Relaxed structures: VOCl

In a sheet of VOCl, every V atom was replaced by Al, Ti, Fe or Co. Each began in the structure of VOCl, and the atoms and the in-plane lattice relaxed within its symmetry.

A sheet of VOCl, spin-polarized, relaxed in PBEsol (VASP):
6
Lattice="3.275 0 0 0 3.8304 0 0 0 18.1567" pbc="T T F"
Cl 1.638 1.915 6.595
V 0 1.915 8.264
O 0 0 8.624
O 1.638 1.915 9.533
V 1.638 0 9.893
Cl 0 0 11.562

A sheet of VOCl, spin-polarized, relaxed in AM05 (SIESTA):
6
Lattice="3.2869 0 0 0 3.8383 0 0 0 18.1567" pbc="T T F"
Cl 1.643 1.919 6.581
V 0 1.919 8.258
O 0 0 8.634
O 1.643 1.919 9.523
V 1.643 0 9.899
Cl 0 0 11.575

A sheet of AlOCl, relaxed in PBEsol (VASP):
6
Lattice="3.1376 0 0 0 3.6369 0 0 0 17.7292" pbc="T T F"
Cl 1.569 1.818 6.364
Al 0 1.818 8.04
O 0 0 8.476
O 1.569 1.818 9.253
Al 1.569 0 9.689
Cl 0 0 11.365

A sheet of AlOCl, relaxed in AM05 (SIESTA):
6
Lattice="3.1477 0 0 0 3.6643 0 0 0 17.7292" pbc="T T F"
Cl 1.574 1.832 6.35
Al 0 1.832 8.031
O 0 0 8.467
O 1.574 1.832 9.262
Al 1.574 0 9.698
Cl 0 0 11.379

A sheet of TiOCl, unstable to distortion according to a learned potential, relaxed in PBEsol (VASP):
6
Lattice="3.2083 0 0 0 3.9865 0 0 0 18.0452" pbc="T T F"
Cl 1.604 1.993 6.563
Ti 0 1.993 8.344
O 0 0 8.42
O 1.604 1.993 9.625
Ti 1.604 0 9.701
Cl 0 0 11.482

A sheet of TiOCl, unstable to distortion according to a learned potential, relaxed in AM05 (SIESTA):
6
Lattice="3.2251 0 0 0 3.9921 0 0 0 18.0452" pbc="T T F"
Cl 1.613 1.996 6.563
Ti 0 1.996 8.346
O 0 0 8.423
O 1.613 1.996 9.622
Ti 1.613 0 9.699
Cl 0 0 11.483

A sheet of FeOCl, spin-polarized, not the ground state, relaxed in PBEsol (VASP):
6
Lattice="3.2124 0 0 0 3.7231 0 0 0 17.9867" pbc="T T F"
Cl 1.606 1.862 6.453
Fe 0 1.862 8.125
O 0 0 8.461
O 1.606 1.862 9.526
Fe 1.606 0 9.862
Cl 0 0 11.534

A sheet of FeOCl, spin-polarized, not the ground state, relaxed in AM05 (SIESTA):
6
Lattice="3.2356 0 0 0 3.7356 0 0 0 17.9867" pbc="T T F"
Cl 1.618 1.868 6.448
Fe 0 1.868 8.134
O 0 0 8.464
O 1.618 1.868 9.523
Fe 1.618 0 9.853
Cl 0 0 11.539

A sheet of CoOCl, relaxed in PBEsol (VASP):
6
Lattice="3.023 0 0 0 3.6872 0 0 0 17.9047" pbc="T T F"
Cl 1.511 1.844 6.564
Co 0 1.844 8.133
O 0 0 8.552
O 1.511 1.844 9.353
Co 1.511 0 9.771
Cl 0 0 11.341

A sheet of CoOCl, relaxed in AM05 (SIESTA):
6
Lattice="3.0363 0 0 0 3.6893 0 0 0 17.9047" pbc="T T F"
Cl 1.518 1.845 6.548
Co 0 1.845 8.131
O 0 0 8.555
O 1.518 1.845 9.35
Co 1.518 0 9.774
Cl 0 0 11.356

A sheet of AlOCl, held on the lattice of VOCl, relaxed in PBEsol (VASP):
6
Lattice="3.2745 0 0 0 3.8308 0 0 0 18.1567" pbc="T T F"
Cl 1.637 1.915 6.637
Al 0 1.915 8.301
O 0 0 8.706
O 1.637 1.915 9.45
Al 1.637 0 9.855
Cl 0 0 11.519

A sheet of AlOCl, held on the lattice of VOCl, relaxed in AM05 (SIESTA):
6
Lattice="3.2871 0 0 0 3.8389 0 0 0 18.1567" pbc="T T F"
Cl 1.644 1.919 6.617
Al 0 1.919 8.285
O 0 0 8.695
O 1.644 1.919 9.461
Al 1.644 0 9.872
Cl 0 0 11.539
